Crystal record: Au4InBi (Cmcm)

The starting structure is a calculated one from the Alexandria database (agm005791637).

How was it computed?
r2SCAN: meta-GGA DFT (our DFT code), gave the structure
PBEsol: plane-wave DFT (our DFT code), relaxed for itself
PET-MAD-S 1.6: machine-learned potential, relaxed for itself
HISS: hybrid DFT (our DFT code), relaxed for itself

Computing times, on virtual CPUs of a shared AMD EPYC server
Method | k-points | One run
r2SCAN (our DFT code) | 8×5×8 | 96 s on 2 CPUs
PBEsol (our DFT code) | 8×5×8 | 84 s on 2 CPUs
r2SCAN-L (VASP) | 8×5×8 | not given
r2SCAN+SOC (our DFT code) | 8×5×8 | 2.3 min on 6 CPUs
HISS (our DFT code) | 8×5×8 | 61 s on 16 CPUs
HSE06 (our DFT code) | 8×5×8 | 57 s on 16 CPUs
PET-MAD-S 1.6 | n/a | under 1 s on 1 CPU
One run is the wall time to compute the 12-atom cell from scratch, at fixed geometry with those k-points, plus any analysis of its bands, orbitals and charges, which differs between methods.

HISS tends to make a metal's bands too wide and its moments too large, so a GGA is often nearer to measurement. HISS is a doubly range-separated hybrid on PBE, with exact exchange only at middle range. The density of states is a broadened average over interpolated bands, and can be 20% or more from the value at the Fermi level itself.

Where are the atoms?
Orthorhombic, Cmcm (No. 63), with a = 3.931 Å, b = 18.712 Å, c = 6.899 Å
In 4c (0, 0.7403, 1/4)
Au 4a (0, 0, 0), 4c (0, 0.5614, 1/4), 8f (0, 0.1568, 0.047)
Bi 4c (0, 0.4032, 1/4)

What does the calculation predict?
Property | Method and value
Formation energy (eV/atom) | r2SCAN gives −0.037, PBEsol gives −0.050, PET-MAD-S 1.6 gives −0.056
Bulk modulus (GPa) | PBEsol gives 107, PET-MAD-S 1.6 gives 92
Density of states within 0.4 eV of E_F (states/eV per atom) | r2SCAN gives 0.37, PBEsol gives 0.34, HISS gives 0.31

With 10×6×10 k-points in place of 8×5×8, r2SCAN gives a density of states within 0.4 eV of E_F of 0.34 states/eV per atom.

What is known of its stability?
At 0 K, PBEsol finds no imaginary vibration at the zone centre.